Relaxed structures: Ti5C4O

Films of Ti5C4O with (001) faces were cut to different thicknesses. Each has the bulk's composition, and bare surfaces. Indices refer to the conventional cell of the ordered crystal (Immm). On the cubic axes of the simpler crystal in which C and O aren't told apart, (001) is of the type {110}. The in-plane lattice was held at the bulk's, and all atoms relaxed.

Ti5C4O (Immm), relaxed in r2SCAN+rVV10:
{"group": "Immm", "cell": {"a": 3.05, "b": 4.297, "c": 15.271}, "sites": [["C", "4j", 0, 0.5, 0.1981], ["C", "4j", 0, 0.5, 0.4019], ["O", "2d", 0, 0.5, 0], ["Ti", "2a", 0, 0, 0], ["Ti", "4i", 0, 0, 0.1994], ["Ti", "4i", 0, 0, 0.3929]]}

The (001) surface of Ti5C4O (Immm), 7.6 Å film, relaxed in r2SCAN:
10
Lattice="4.3044 0 0 0 3.0558 0 0 0 19.06" pbc="T T F"
C 0 1.528 6.531
Ti 2.152 1.528 6.619
Ti 0 0 7.835
C 2.152 0 7.981
O 0 1.528 9.53
Ti 2.152 1.528 9.53
C 2.152 0 11.079
Ti 0 0 11.225
Ti 2.152 1.528 12.441
C 0 1.528 12.529

The (001) surface of Ti5C4O (Immm), 7.6 Å film, relaxed in PBEsol:
10
Lattice="4.2704 0 0 0 3.0341 0 0 0 19.06" pbc="T T F"
C 0 1.517 6.548
Ti 2.135 1.517 6.634
Ti 0 0 7.866
C 2.135 0 7.994
O 0 1.517 9.53
Ti 2.135 1.517 9.53
C 2.135 0 11.066
Ti 0 0 11.194
Ti 2.135 1.517 12.426
C 0 1.517 12.512

The (001) surface of Ti5C4O (Immm), 7.6 Å film, relaxed in r2SCAN+rVV10:
10
Lattice="4.2972 0 0 0 3.0499 0 0 0 19.06" pbc="T T F"
C 0 1.525 6.534
Ti 2.149 1.525 6.62
Ti 0 0 7.842
C 2.149 0 7.985
O 0 1.525 9.53
Ti 2.149 1.525 9.53
C 2.149 0 11.075
Ti 0 0 11.218
Ti 2.149 1.525 12.44
C 0 1.525 12.526

The (001) surface of Ti5C4O (Immm), 15.2 Å film, relaxed in r2SCAN+rVV10:
20
Lattice="4.2972 0 0 0 3.0499 0 0 0 26.6501" pbc="T T F"
C 0 1.525 6.512
Ti 2.149 1.525 6.599
Ti 0 0 7.802
C 2.149 0 7.962
O 0 1.525 9.546
Ti 2.149 1.525 9.533
C 2.149 0 11.005
Ti 0 0 11.137
C 0 1.525 12.533
Ti 2.149 1.525 12.55
Ti 0 0 14.101
C 2.149 0 14.117
Ti 2.149 1.525 15.513
C 0 1.525 15.645
Ti 0 0 17.117
O 2.149 0 17.104
C 0 1.525 18.688
Ti 2.149 1.525 18.848
Ti 0 0 20.051
C 2.149 0 20.138

The (001) surface of Ti5C4O (Immm), 22.8 Å film, relaxed in r2SCAN:
30
Lattice="4.3044 0 0 0 3.0558 0 0 0 34.2402" pbc="T T F"
C 0 1.528 6.478
Ti 2.152 1.528 6.567
Ti 0 0 7.76
C 2.152 0 7.924
O 0 1.528 9.519
Ti 2.152 1.528 9.507
C 2.152 0 10.972
Ti 0 0 11.105
C 0 1.528 12.506
Ti 2.152 1.528 12.521
Ti 0 0 14.073
C 2.152 0 14.092
Ti 2.152 1.528 15.475
C 0 1.528 15.619
Ti 0 0 17.12
O 2.152 0 17.12
C 0 1.528 18.622
Ti 2.152 1.528 18.765
C 2.152 0 20.148
Ti 0 0 20.167
C 0 1.528 21.734
Ti 2.152 1.528 21.719
Ti 0 0 23.135
C 2.152 0 23.269
O 0 1.528 24.722
Ti 2.152 1.528 24.733
C 2.152 0 26.316
Ti 0 0 26.48
Ti 2.152 1.528 27.673
C 0 1.528 27.763

The (001) surface of Ti5C4O (Immm), 22.8 Å film, relaxed in PBEsol:
30
Lattice="4.2704 0 0 0 3.0341 0 0 0 34.2402" pbc="T T F"
C 0 1.517 6.555
Ti 2.135 1.517 6.642
Ti 0 0 7.853
C 2.135 0 8.001
O 0 1.517 9.573
Ti 2.135 1.517 9.561
C 2.135 0 11.024
Ti 0 0 11.145
C 0 1.517 12.548
Ti 2.135 1.517 12.559
Ti 0 0 14.094
C 2.135 0 14.111
Ti 2.135 1.517 15.499
C 0 1.517 15.629
Ti 0 0 17.12
O 2.135 0 17.12
C 0 1.517 18.612
Ti 2.135 1.517 18.742
Ti 0 0 20.146
C 2.135 0 20.129
C 0 1.517 21.692
Ti 2.135 1.517 21.681
Ti 0 0 23.096
C 2.135 0 23.216
O 0 1.517 24.667
Ti 2.135 1.517 24.679
C 2.135 0 26.239
Ti 0 0 26.388
Ti 2.135 1.517 27.598
C 0 1.517 27.685

The (001) surface of Ti5C4O (Immm), 22.8 Å film, relaxed in r2SCAN+rVV10:
30
Lattice="4.2972 0 0 0 3.0499 0 0 0 34.2402" pbc="T T F"
C 0 1.525 6.495
Ti 2.149 1.525 6.582
Ti 0 0 7.783
C 2.149 0 7.942
O 0 1.525 9.53
Ti 2.149 1.525 9.519
C 2.149 0 10.983
Ti 0 0 11.114
C 0 1.525 12.515
Ti 2.149 1.525 12.53
Ti 0 0 14.078
C 2.149 0 14.098
Ti 2.149 1.525 15.482
C 0 1.525 15.622
Ti 0 0 17.12
O 2.149 0 17.12
C 0 1.525 18.618
Ti 2.149 1.525 18.758
C 2.149 0 20.142
Ti 0 0 20.162
C 0 1.525 21.725
Ti 2.149 1.525 21.71
Ti 0 0 23.126
C 2.149 0 23.257
O 0 1.525 24.71
Ti 2.149 1.525 24.721
C 2.149 0 26.298
Ti 0 0 26.457
C 0 1.525 27.745
Ti 2.149 1.525 27.658
